Relaxed structures: AgInO2

In AgInO2, one Ag atom in 13 was replaced by V or Ge. All runs used one cell of 52 atoms, in which the atoms and the lattice relaxed.

V substituting for Ag in AgInO2 (R-3m), 1 in 13, spin-polarized, relaxed in r2SCAN:
{"group": "R-3", "cell": {"a": 11.87, "c": 18.953}, "sites": [["Ag", "18f", 0.0269, 0.5908, 0.6668], ["Ag", "18f", 0.0509, 0.1763, 0.3321], ["In", "3b", 0, 0, 0.5], ["In", "18f", 0.026, 0.5887, 0.1671], ["In", "18f", 0.0519, 0.1817, 0.8339], ["O", "6c", 0, 0, 0.0978], ["O", "18f", 0.0254, 0.5911, 0.7768], ["O", "18f", 0.0267, 0.5905, 0.5567], ["O", "18f", 0.0503, 0.1753, 0.2208], ["O", "18f", 0.0514, 0.1797, 0.4428], ["V", "3a", 0, 0, 0]]}

V substituting for Ag in AgInO2 (R-3m), 1 in 13, spin-polarized, relaxed in PBEsol:
{"group": "R-3", "cell": {"a": 11.863, "c": 18.822}, "sites": [["Ag", "18f", 0.0325, 0.4403, 0.6669], ["Ag", "18f", 0.0502, 0.875, 0.3324], ["In", "3b", 0, 0, 0.5], ["In", "18f", 0.0259, 0.4371, 0.1668], ["In", "18f", 0.0519, 0.8701, 0.8333], ["O", "6c", 0, 0, 0.0972], ["O", "18f", 0.0261, 0.435, 0.7767], ["O", "18f", 0.0277, 0.4368, 0.5571], ["O", "18f", 0.0502, 0.8751, 0.2218], ["O", "18f", 0.0512, 0.8716, 0.4424], ["V", "3a", 0, 0, 0]]}

Ge substituting for Ag in AgInO2 (R-3m), 1 in 13, relaxed in r2SCAN:
52
Lattice="-6.5958 1.8966 -6.2965 4.9431 4.7533 -6.289 1.6463 -6.6736 -6.3045" pbc="T T T"
O -0.012 -0.042 -17.208
In -1.666 -0.993 -15.86
In 1.644 -0.991 -15.84
In -0.012 1.903 -15.759
O -0.01 -1.872 -14.783
O -1.611 0.868 -14.763
O 1.586 0.882 -14.762
Ag -0.01 -1.872 -12.656
Ag 3.171 -1.906 -12.618
Ag -3.163 -1.819 -12.61
Ag -1.629 0.868 -12.638
Ag 1.605 0.896 -12.636
Ag 0.076 3.663 -12.58
O -1.643 -4.773 -10.535
O -3.304 -1.892 -10.514
O -0.006 -1.928 -10.541
O 3.261 -1.932 -10.549
O -1.662 0.925 -10.527
O 1.644 0.929 -10.524
O 4.922 0.962 -10.47
O -3.31 3.75 -10.517
O 0.026 3.761 -10.518
In -1.664 -2.859 -9.46
In -1.635 2.83 -9.455
In 1.623 -2.876 -9.441
In -3.291 -0.006 -9.417
In -0.006 -0.027 -9.44
In 3.276 -0.041 -9.445
In 1.649 2.814 -9.416
O -0.044 -3.822 -8.372
O 3.314 -3.809 -8.409
O -4.929 -0.994 -8.353
O -3.284 1.903 -8.357
O -0.012 1.88 -8.35
O 1.611 4.747 -8.381
O -1.652 -0.979 -8.344
O 1.643 -0.989 -8.349
O 3.274 1.842 -8.341
Ge 1.647 -5.847 -6.309
Ag -0.146 -3.724 -6.275
Ag 3.221 1.75 -6.28
Ag -3.206 1.915 -6.294
Ag -1.596 -0.975 -6.234
Ag 1.592 -0.955 -6.235
Ag -0.013 1.834 -6.247
O -1.591 -0.946 -4.11
O 1.582 -0.944 -4.107
O -0.014 1.829 -4.127
In -1.683 0.947 -3.102
In 1.661 0.946 -3.099
In -0.008 -1.93 -3.018
O -0.009 -0.025 -1.68

Ge substituting for Ag in AgInO2 (R-3m), 1 in 13, relaxed in PBEsol:
52
Lattice="-6.5889 1.8954 -6.2559 4.9395 4.7496 -6.2503 1.6455 -6.6666 -6.264" pbc="T T T"
O -0.009 -0.011 -17.051
In -1.658 -0.987 -15.754
In 1.641 -0.984 -15.734
In -0.01 1.892 -15.646
O -0.009 -1.875 -14.668
O -1.618 0.872 -14.641
O 1.599 0.886 -14.641
Ag -0.014 -1.868 -12.571
Ag 3.174 -1.887 -12.54
Ag -3.162 -1.834 -12.529
Ag -1.633 0.859 -12.549
Ag 1.614 0.895 -12.547
Ag 0.087 3.645 -12.5
O -1.64 -4.765 -10.475
O -3.299 -1.898 -10.457
O -0.006 -1.925 -10.484
O 3.263 -1.924 -10.492
O -1.66 0.922 -10.468
O 1.643 0.928 -10.466
O -3.308 3.749 -10.458
O 0.022 3.759 -10.46
O 4.921 0.957 -10.414
In -1.658 -2.858 -9.394
In 1.625 -2.871 -9.387
In -3.288 -0.01 -9.359
In -0.006 -0.026 -9.381
In 3.274 -0.038 -9.381
In -1.637 2.828 -9.393
In 1.646 2.814 -9.359
O -0.034 -3.821 -8.307
O 3.311 -3.805 -8.345
O -4.923 -0.994 -8.291
O -1.648 -0.979 -8.281
O 1.64 -0.987 -8.287
O 3.271 1.845 -8.28
O -3.286 1.898 -8.297
O -0.012 1.877 -8.29
O 1.613 4.746 -8.322
Ge 1.655 -5.811 -6.271
Ag -3.209 1.925 -6.254
Ag -0.131 -3.737 -6.233
Ag -1.59 -0.985 -6.201
Ag 1.589 -0.953 -6.201
Ag 3.204 1.736 -6.241
Ag -0.013 1.833 -6.216
O -1.596 -0.953 -4.108
O 1.587 -0.951 -4.104
O -0.013 1.839 -4.129
In -1.674 0.942 -3.092
In 1.653 0.942 -3.089
In -0.007 -1.924 -3.004
O -0.009 0.002 -1.718
